Relaxed structures: NbN

Shear strain was applied to NbN between [11-20] and [1-100]. The strain is the decrease of the right angle between them, in hundredths of a radian. Only the atoms relaxed in the strained cells.

NbN (P-6m2), relaxed in LAK (VASP):
{"group": "P-6m2", "cell": {"a": 3.0, "c": 2.931}, "sites": [["N", "1b", 0, 0, 0.5], ["Nb", "1e", "2/3", "1/3", 0]]}

NbN (P-6m2), +1.5% shear strain between [11-20] and [1-100], relaxed in r2SCAN (VASP):
{"group": "Pm", "cell": {"a": 2.934, "b": 2.876, "c": 2.953, "beta": 119.35}, "sites": [["N", "1b", 0.3334, 0.5, 0.6662], ["Nb", "1a", 0.9999, 0, 0.0004]]}

NbN (P-6m2), +1.5% shear strain between [11-20] and [1-100], relaxed in LAK (VASP):
{"group": "Pm", "cell": {"a": 2.98, "b": 2.931, "c": 3.0, "beta": 119.35}, "sites": [["N", "1b", 0.3334, 0.5, 0.6665], ["Nb", "1a", 0, 0, 0.0002]]}

NbN (P-6m2), +1.5% shear strain between [11-20] and [1-100], relaxed in LDA (SIESTA):
{"group": "Pm", "cell": {"a": 2.906, "b": 2.846, "c": 2.925, "beta": 119.35}, "sites": [["N", "1b", 0.3334, 0.5, 0.6659], ["Nb", "1a", 0, 0, 0.0008]]}

NbN (P-6m2), +3% shear strain between [11-20] and [1-100], relaxed in r2SCAN (VASP):
{"group": "Pm", "cell": {"a": 2.915, "b": 2.876, "c": 2.953, "beta": 118.71}, "sites": [["N", "1b", 0.3335, 0.5, 0.6659], ["Nb", "1a", 0.9998, 0, 0.0008]]}

NbN (P-6m2), +3% shear strain between [11-20] and [1-100], relaxed in LAK (VASP):
{"group": "Pm", "cell": {"a": 2.961, "b": 2.931, "c": 3.0, "beta": 118.71}, "sites": [["N", "1b", 0.3334, 0.5, 0.6663], ["Nb", "1a", 0.9999, 0, 0.0004]]}

NbN (P-6m2), +3% shear strain between [11-20] and [1-100], relaxed in LDA (SIESTA):
{"group": "Pm", "cell": {"a": 2.887, "b": 2.846, "c": 2.925, "beta": 118.71}, "sites": [["N", "1b", 0.3335, 0.5, 0.6652], ["Nb", "1a", 0.9999, 0, 0.0014]]}

NbN (P-6m2), +4.5% shear strain between [11-20] and [1-100], relaxed in r2SCAN (VASP):
{"group": "Pm", "cell": {"a": 2.896, "b": 2.876, "c": 2.954, "beta": 118.05}, "sites": [["N", "1b", 0.3337, 0.5, 0.6655], ["Nb", "1a", 0.9996, 0, 0.0012]]}

NbN (P-6m2), +4.5% shear strain between [11-20] and [1-100], relaxed in LDA (Quantum ESPRESSO):
{"group": "Pm", "cell": {"a": 2.863, "b": 2.84, "c": 2.92, "beta": 118.05}, "sites": [["N", "1b", 0.3337, 0.5, 0.6647], ["Nb", "1a", 0.9997, 0, 0.0019]]}

NbN (P-6m2), +4.5% shear strain between [11-20] and [1-100], relaxed in LAK (VASP):
{"group": "Pm", "cell": {"a": 2.941, "b": 2.931, "c": 3.0, "beta": 118.05}, "sites": [["N", "1b", 0.3336, 0.5, 0.666], ["Nb", "1a", 0.9998, 0, 0.0006]]}
